Relaxed structures: KNaAl2Ge2

The amount of Si in KNaAl2Ge2 was varied, by putting it in place of one Ge atom (site 2 of 2) in cells of 48, 24 and 12 atoms. In each cell the atoms and the lattice relaxed.

KNaAl2Ge2 (P4mm), relaxed in r2SCAN (VASP):
{"group": "P4mm", "cell": {"a": 4.207, "c": 8.056}, "sites": [["Al", "2c", 0, 0.5, 0.0086], ["Ge", "1a", 0, 0, 0.8193], ["Ge", "1b", 0.5, 0.5, 0.2032], ["K", "1b", 0.5, 0.5, 0.6381], ["Na", "1a", 0, 0, 0.3222]]}

KNaAl2Ge2 (P4mm), relaxed in rev-vdW-DF2 (Quantum ESPRESSO):
{"group": "P4mm", "cell": {"a": 4.229, "c": 7.898}, "sites": [["Al", "2c", 0, 0.5, 0.0058], ["Ge", "1a", 0, 0, 0.8093], ["Ge", "1b", 0.5, 0.5, 0.2051], ["K", "1b", 0.5, 0.5, 0.6379], ["Na", "1a", 0, 0, 0.336]]}

KNaAl2Ge2 (P4mm), relaxed in LDA (CP2K):
{"group": "P4mm", "cell": {"a": 4.168, "c": 7.699}, "sites": [["Al", "2c", 0, 0.5, 0.0049], ["Ge", "1a", 0, 0, 0.8071], ["Ge", "1b", 0.5, 0.5, 0.2044], ["K", "1b", 0.5, 0.5, 0.6387], ["Na", "1a", 0, 0, 0.3401]]}

Si substituting for Ge (site 2 of 2) in KNaAl2Ge2 (P4mm), 6.25% Si, relaxed in r2SCAN (VASP):
{"group": "I4mm", "cell": {"a": 11.849, "c": 16.221}, "sites": [["Al", "8c", 0.1243, 0.1243, 0.5043], ["Al", "8c", 0.1251, 0.1251, 0.0043], ["Al", "16e", 0.1249, 0.3749, 0.5043], ["Ge", "2a", 0, 0, 0.9096], ["Ge", "4b", 0, 0.5, 0.4095], ["Ge", "8c", 0.2497, 0.2497, 0.4096], ["Ge", "8d", 0, 0.25, 0.1018], ["Ge", "8d", 0, 0.2501, 0.6019], ["K", "8d", 0, 0.2492, 0.3187], ["K", "8d", 0, 0.2501, 0.8185], ["Na", "2a", 0, 0, 0.1608], ["Na", "2a", 0, 0, 0.6612], ["Na", "4b", 0, 0.5, 0.1609], ["Na", "8c", 0.25, 0.25, 0.1608], ["Si", "2a", 0, 0, 0.4132]]}

Si substituting for Ge (site 2 of 2) in KNaAl2Ge2 (P4mm), 6.25% Si, relaxed in PBEsol (VASP):
{"group": "I4mm", "cell": {"a": 11.841, "c": 16.013}, "sites": [["Al", "8c", 0.1244, 0.1244, 0.5033], ["Al", "8c", 0.1251, 0.1251, 0.0036], ["Al", "16e", 0.1249, 0.3749, 0.5035], ["Ge", "2a", 0, 0, 0.9066], ["Ge", "4b", 0, 0.5, 0.4064], ["Ge", "8c", 0.2498, 0.2498, 0.4065], ["Ge", "8d", 0, 0.25, 0.6025], ["Ge", "8d", 0, 0.25, 0.1026], ["K", "8d", 0, 0.249, 0.3191], ["K", "8d", 0, 0.2501, 0.8189], ["Na", "2a", 0, 0, 0.1643], ["Na", "2a", 0, 0, 0.6645], ["Na", "4b", 0, 0.5, 0.1646], ["Na", "8c", 0.2499, 0.2499, 0.6644], ["Si", "2a", 0, 0, 0.4101]]}

Si substituting for Ge (site 2 of 2) in KNaAl2Ge2 (P4mm), 12.5% Si, relaxed in r2SCAN (VASP):
{"group": "I4mm", "cell": {"a": 8.402, "c": 16.074}, "sites": [["Al", "8d", 0, 0.2489, 0.504], ["Al", "8d", 0, 0.25, 0.0038], ["Ge", "2a", 0, 0, 0.9086], ["Ge", "4b", 0, 0.5, 0.4088], ["Ge", "8c", 0.2498, 0.2498, 0.1014], ["K", "8c", 0.2492, 0.2492, 0.3187], ["Na", "2a", 0, 0, 0.162], ["Na", "2a", 0, 0, 0.6628], ["Na", "4b", 0, 0.5, 0.1621], ["Si", "2a", 0, 0, 0.4127]]}

Si substituting for Ge (site 2 of 2) in KNaAl2Ge2 (P4mm), 12.5% Si, relaxed in PBEsol (VASP):
{"group": "I4mm", "cell": {"a": 8.406, "c": 15.867}, "sites": [["Al", "8d", 0, 0.249, 0.5032], ["Al", "8d", 0, 0.25, 0.0031], ["Ge", "2a", 0, 0, 0.9058], ["Ge", "4b", 0, 0.5, 0.4061], ["Ge", "8c", 0.2498, 0.2498, 0.1019], ["K", "8c", 0.249, 0.249, 0.3195], ["Na", "2a", 0, 0, 0.1648], ["Na", "2a", 0, 0, 0.6656], ["Na", "4b", 0, 0.5, 0.165], ["Si", "2a", 0, 0, 0.4101]]}

Si substituting for Ge (site 2 of 2) in KNaAl2Ge2 (P4mm), 12.5% Si, relaxed in LDA (CP2K):
{"group": "I4mm", "cell": {"a": 8.325, "c": 15.372}, "sites": [["Al", "8d", 0, 0.2492, 0.5022], ["Al", "8d", 0, 0.2499, 0.002], ["Ge", "2a", 0, 0, 0.9025], ["Ge", "4b", 0, 0.5, 0.4028], ["Ge", "8c", 0.2498, 0.2498, 0.1021], ["K", "8c", 0.2491, 0.2491, 0.319], ["Na", "2a", 0, 0, 0.171], ["Na", "2a", 0, 0, 0.6713], ["Na", "4b", 0, 0.5, 0.171], ["Si", "2a", 0, 0, 0.4068]]}

Si substituting for Ge (site 2 of 2) in KNaAl2Ge2 (P4mm), 25% Si, relaxed in r2SCAN (VASP):
12
Lattice="-4.1916 4.1916 0 -4.1916 -4.1916 0 4.1916 0 8.0742" pbc="T T T"
Al -4.192 -2.086 0.062
Al -6.278 0 0.062
Al -2.105 0 0.062
Al -4.192 2.086 0.062
Ge -2.096 -2.096 1.639
Ge -2.096 2.096 1.639
Na -4.192 0 2.61
Na 0 0 2.603
K -2.096 -2.096 5.147
K -2.096 2.096 5.147
Ge -4.192 0 6.603
Si 0 0 6.66

Si substituting for Ge (site 2 of 2) in KNaAl2Ge2 (P4mm), 25% Si, relaxed in PBEsol (VASP):
12
Lattice="-4.1876 4.1876 0 -4.1876 -4.1876 0 4.1876 0 7.9686" pbc="T T T"
Al -4.188 -2.085 0.048
Al -6.273 0 0.048
Al -2.102 0 0.048
Al -4.188 2.085 0.048
Ge -2.094 -2.094 1.629
Ge -2.094 2.094 1.629
Na -4.188 0 2.631
Na 0 0 2.624
K -2.094 -2.094 5.087
K -2.094 2.094 5.087
Ge -4.188 0 6.467
Si 0 0 6.525

Si substituting for Ge (site 2 of 2) in KNaAl2Ge2 (P4mm), 25% Si, relaxed in rev-vdW-DF2 (Quantum ESPRESSO):
12
Lattice="-4.2052 4.2052 0 -4.2052 -4.2052 0 4.2052 0 7.9348" pbc="T T T"
Al -4.205 -2.095 0.042
Al -6.3 0 0.042
Al -2.111 0 0.042
Al -4.205 2.095 0.042
Ge -2.103 -2.103 1.632
Ge -2.103 2.103 1.632
Na -4.205 0 2.664
Na 0 0 2.661
K -2.103 -2.103 5.05
K -2.103 2.103 5.05
Ge -4.205 0 6.412
Si 0 0 6.472

Si substituting for Ge (site 2 of 2) in KNaAl2Ge2 (P4mm), 25% Si, relaxed in LDA (CP2K):
12
Lattice="-4.1478 4.1478 0 -4.1478 -4.1478 0 4.1478 0 7.7185" pbc="T T T"
Al -4.148 -2.067 0.029
Al -6.214 0 0.029
Al -2.081 0 0.029
Al -4.148 2.067 0.029
Ge -2.074 -2.074 1.578
Ge -2.074 2.074 1.578
Na -4.148 0 2.645
Na 0 0 2.641
K -2.074 -2.074 4.919
K -2.074 2.074 4.919
Ge -4.148 0 6.212
Si 0 0 6.267
